Relaxed structures: Pb3CdSe4

In Pb3CdSe4, every Se atom was replaced by S or Te. Each began in the structure of Pb3CdSe4, and the atoms and the lattice relaxed within its symmetry.

Pb3CdSe4 (R-3m), relaxed in r2SCAN+rVV10:
{"group": "R-3m", "cell": {"a": 4.254, "c": 41.694}, "sites": [["Cd", "3a", 0, 0, 0], ["Pb", "3b", 0, 0, 0.5], ["Pb", "6c", 0, 0, 0.2534], ["Se", "6c", 0, 0, 0.1233], ["Se", "6c", 0, 0, 0.3693]]}

Pb3CdTe4 (R-3m), relaxed in r2SCAN+rVV10:
{"group": "R-3m", "cell": {"a": 4.51, "c": 44.137}, "sites": [["Cd", "3a", 0, 0, 0], ["Pb", "3b", 0, 0, 0.5], ["Pb", "6c", 0, 0, 0.2529], ["Te", "6c", 0, 0, 0.1235], ["Te", "6c", 0, 0, 0.3701]]}

Pb3CdS4 (R-3m), held on the lattice of Pb3CdSe4, relaxed in PBEsol:
{"group": "R-3m", "cell": {"a": 4.235, "c": 41.334}, "sites": [["Cd", "3a", 0, 0, 0], ["Pb", "3b", 0, 0, 0.5], ["Pb", "6c", 0, 0, 0.2536], ["S", "6c", 0, 0, 0.1232], ["S", "6c", 0, 0, 0.3689]]}
